Relaxed structures: SrMg2Bi2

A uniaxial stress strained SrMg2Bi2 along [11-20]. Positive strain is tensile. Indices refer to the conventional cell of the ordered crystal (P-3m1). The atoms and the rest of the lattice relaxed, so that the only stress is the imposed one.

SrMg2Bi2 (P-3m1), -2.4% uniaxial strain along [11-20], relaxed in PBEsol (GPAW):
{"group": "C2/m", "cell": {"a": 8.358, "b": 4.677, "c": 7.937, "beta": 90.41}, "sites": [["Bi", "4i", 0.1672, 0.5, 0.7488], ["Mg", "4i", 0.1638, 0.5, 0.3751], ["Sr", "2a", 0, 0, 0]]}

SrMg2Bi2 (P-3m1), -1.2% uniaxial strain along [11-20], relaxed in PBEsol (GPAW):
{"group": "C2/m", "cell": {"a": 8.329, "b": 4.735, "c": 7.912, "beta": 90.2}, "sites": [["Bi", "4i", 0.1669, 0.5, 0.749], ["Mg", "4i", 0.1653, 0.5, 0.3743], ["Sr", "2a", 0, 0, 0]]}

SrMg2Bi2 (P-3m1), +1.2% uniaxial strain along [11-20], relaxed in PBEsol (GPAW):
{"group": "C2/m", "cell": {"a": 8.273, "b": 4.85, "c": 7.866, "beta": 90.19}, "sites": [["Bi", "4i", 0.1664, 0.5, 0.2505], ["Mg", "4i", 0.168, 0.5, 0.6271], ["Sr", "2a", 0, 0, 0]]}

SrMg2Bi2 (P-3m1), +2.4% uniaxial strain along [11-20], relaxed in PBEsol (GPAW):
{"group": "C2/m", "cell": {"a": 8.245, "b": 4.907, "c": 7.845, "beta": 90.36}, "sites": [["Bi", "4i", 0.1663, 0.5, 0.2503], ["Mg", "4i", 0.1692, 0.5, 0.6276], ["Sr", "2a", 0, 0, 0]]}

SrMg2Bi2 (P-3m1), +2.4% uniaxial strain along [11-20], other dimensions held, relaxed in PBEsol (GPAW):
{"group": "C2/m", "cell": {"a": 8.3, "b": 4.907, "c": 7.888, "beta": 90.0}, "sites": [["Bi", "4i", 0.1663, 0.5, 0.749], ["Mg", "4i", 0.1689, 0.5, 0.3726], ["Sr", "2a", 0, 0, 0]]}
